Relaxed structures: HfZrTi2O8

In HfZrTi2O8, every Ti atom was replaced by Si, Ge, Nb or Sn. Each began in the structure of HfZrTi2O8, and the atoms and the lattice relaxed within its symmetry.

HfZrSn2O8 (I-4), unstable to distortion according to a learned potential, relaxed in PBEsol (VASP):
{"group": "I-4", "cell": {"a": 5.071, "c": 10.529}, "sites": [["Hf", "2d", 0, 0.5, 0.75], ["O", "8g", 0.2071, 0.2707, 0.5942], ["O", "8g", 0.2108, 0.769, 0.157], ["Sn", "2b", 0, 0, 0.5], ["Sn", "2c", 0, 0.5, 0.25], ["Zr", "2a", 0, 0, 0]]}

HfZrSi2O8 (I-4), held on the lattice of HfZrTi2O8, relaxed in PBEsol (VASP):
{"group": "I-4", "cell": {"a": 4.937, "c": 10.368}, "sites": [["Hf", "2d", 0, 0.5, 0.75], ["O", "8g", 0.1518, 0.2611, 0.5781], ["O", "8g", 0.1553, 0.7609, 0.1733], ["Si", "2b", 0, 0, 0.5], ["Si", "2c", 0, 0.5, 0.25], ["Zr", "2a", 0, 0, 0]]}
